Relaxed structures: CeRh3B2

One point defect at a time was put into CeRh3B2: B vacancy; Ce vacancy. The perfect cell has 36 atoms. Its lattice was held, and the atoms relaxed.

CeRh3B2 (P6/mmm), spin-polarized, relaxed in PBEsol (our DFT code):
{"group": "P6/mmm", "cell": {"a": 5.417, "c": 3.072}, "sites": [["B", "2c", "1/3", "2/3", 0], ["Ce", "1a", 0, 0, 0], ["Rh", "3g", 0, 0.5, 0.5]]}

CeRh3B2 (P6/mmm), spin-polarized, relaxed in r2SCAN (VASP) (doubtful):
{"group": "P6/mmm", "cell": {"a": 5.498, "c": 3.055}, "sites": [["B", "2c", "1/3", "2/3", 0], ["Ce", "1a", 0, 0, 0], ["Rh", "3g", 0, 0.5, 0.5]]}

A neutral Ce vacancy in CeRh3B2 (P6/mmm), 36-atom cell, spin-polarized, relaxed in PBEsol (our DFT code):
{"group": "R-3m", "cell": {"a": 9.382, "c": 18.434}, "sites": [["B", "18f", 0, 0.3375, 0], ["B", "18g", 0, 0.3319, 0.5], ["Ce", "3b", 0, 0, 0.5], ["Ce", "6c", 0, 0, 0.1481], ["Ce", "6c", 0, 0, 0.3309], ["Rh", "18h", 0, 0.5, 0.914], ["Rh", "18h", 0.0019, 0.501, 0.2553], ["Rh", "18h", 0.0051, 0.5026, 0.4172]]}

A neutral Ce vacancy in CeRh3B2 (P6/mmm), 36-atom cell, spin-polarized, relaxed in r2SCAN (VASP) (doubtful):
{"group": "R-3m", "cell": {"a": 9.523, "c": 18.332}, "sites": [["B", "18f", 0, 0.3361, 0], ["B", "18g", 0, 0.3324, 0.5], ["Ce", "3b", 0, 0, 0.5], ["Ce", "6c", 0, 0, 0.1478], ["Ce", "6c", 0, 0, 0.3294], ["Rh", "18h", 0.0001, 0.5001, 0.086], ["Rh", "18h", 0.0024, 0.5012, 0.2555], ["Rh", "18h", 0.0045, 0.5022, 0.4173]]}
